Relaxed structures: In2NAs

Biaxial strain was applied to In2NAs in the (001) plane. Positive strain is tensile. Indices refer to the conventional cell of the ordered crystal (P-4m2). The atoms and the rest of the lattice relaxed, so that the only stress is the imposed one.

In2NAs (P-4m2), relaxed in LDA (CP2K):
{"group": "P-4m2", "cell": {"a": 3.873, "c": 5.534}, "sites": [["As", "1a", 0, 0, 0], ["In", "2g", 0, 0.5, 0.3004], ["N", "1c", 0.5, 0.5, 0.5]]}

In2NAs (P-4m2), -0.8% biaxial strain in the (001) plane, relaxed in r2SCAN (our DFT code):
{"group": "P-4m2", "cell": {"a": 3.893, "c": 5.593}, "sites": [["As", "1a", 0, 0, 0], ["In", "2g", 0, 0.5, 0.2998], ["N", "1c", 0.5, 0.5, 0.5]]}

In2NAs (P-4m2), -0.8% biaxial strain in the (001) plane, relaxed in PBEsol (our DFT code):
{"group": "P-4m2", "cell": {"a": 3.867, "c": 5.616}, "sites": [["As", "1a", 0, 0, 0], ["In", "2g", 0, 0.5, 0.3007], ["N", "1c", 0.5, 0.5, 0.5]]}

In2NAs (P-4m2), -0.8% biaxial strain in the (001) plane, relaxed in LDA (CP2K):
{"group": "P-4m2", "cell": {"a": 3.842, "c": 5.592}, "sites": [["As", "1a", 0, 0, 0], ["In", "2g", 0, 0.5, 0.2999], ["N", "1c", 0.5, 0.5, 0.5]]}

In2NAs (P-4m2), -1.6% biaxial strain in the (001) plane, relaxed in r2SCAN (our DFT code):
{"group": "P-4m2", "cell": {"a": 3.862, "c": 5.651}, "sites": [["As", "1a", 0, 0, 0], ["In", "2g", 0, 0.5, 0.2993], ["N", "1c", 0.5, 0.5, 0.5]]}

In2NAs (P-4m2), -1.6% biaxial strain in the (001) plane, relaxed in PBEsol (our DFT code):
{"group": "P-4m2", "cell": {"a": 3.836, "c": 5.673}, "sites": [["As", "1a", 0, 0, 0], ["In", "2g", 0, 0.5, 0.3002], ["N", "1c", 0.5, 0.5, 0.5]]}

In2NAs (P-4m2), -1.6% biaxial strain in the (001) plane, relaxed in LDA (CP2K):
{"group": "P-4m2", "cell": {"a": 3.811, "c": 5.65}, "sites": [["As", "1a", 0, 0, 0], ["In", "2g", 0, 0.5, 0.2995], ["N", "1c", 0.5, 0.5, 0.5]]}

In2NAs (P-4m2), -2.4% biaxial strain in the (001) plane, relaxed in r2SCAN (our DFT code):
{"group": "P-4m2", "cell": {"a": 3.83, "c": 5.709}, "sites": [["As", "1a", 0, 0, 0], ["In", "2g", 0, 0.5, 0.299], ["N", "1c", 0.5, 0.5, 0.5]]}

In2NAs (P-4m2), -2.4% biaxial strain in the (001) plane, relaxed in PBEsol (our DFT code):
{"group": "P-4m2", "cell": {"a": 3.804, "c": 5.73}, "sites": [["As", "1a", 0, 0, 0], ["In", "2g", 0, 0.5, 0.2999], ["N", "1c", 0.5, 0.5, 0.5]]}

In2NAs (P-4m2), -2.4% biaxial strain in the (001) plane, relaxed in LDA (CP2K):
{"group": "P-4m2", "cell": {"a": 3.78, "c": 5.708}, "sites": [["As", "1a", 0, 0, 0], ["In", "2g", 0, 0.5, 0.2992], ["N", "1c", 0.5, 0.5, 0.5]]}

In2NAs (P-4m2), -2.4% biaxial strain in the (001) plane, other dimensions held, relaxed in r2SCAN (our DFT code):
{"group": "P-4m2", "cell": {"a": 3.83, "c": 5.534}, "sites": [["As", "1a", 0, 0, 0], ["In", "2g", 0, 0.5, 0.3002], ["N", "1c", 0.5, 0.5, 0.5]]}

In2NAs (P-4m2), -2.4% biaxial strain in the (001) plane, other dimensions held, relaxed in PBEsol (our DFT code):
{"group": "P-4m2", "cell": {"a": 3.804, "c": 5.557}, "sites": [["As", "1a", 0, 0, 0], ["In", "2g", 0, 0.5, 0.3011], ["N", "1c", 0.5, 0.5, 0.5]]}

In2NAs (P-4m2), -2.4% biaxial strain in the (001) plane, other dimensions held, relaxed in LDA (CP2K):
{"group": "P-4m2", "cell": {"a": 3.78, "c": 5.534}, "sites": [["As", "1a", 0, 0, 0], ["In", "2g", 0, 0.5, 0.3002], ["N", "1c", 0.5, 0.5, 0.5]]}
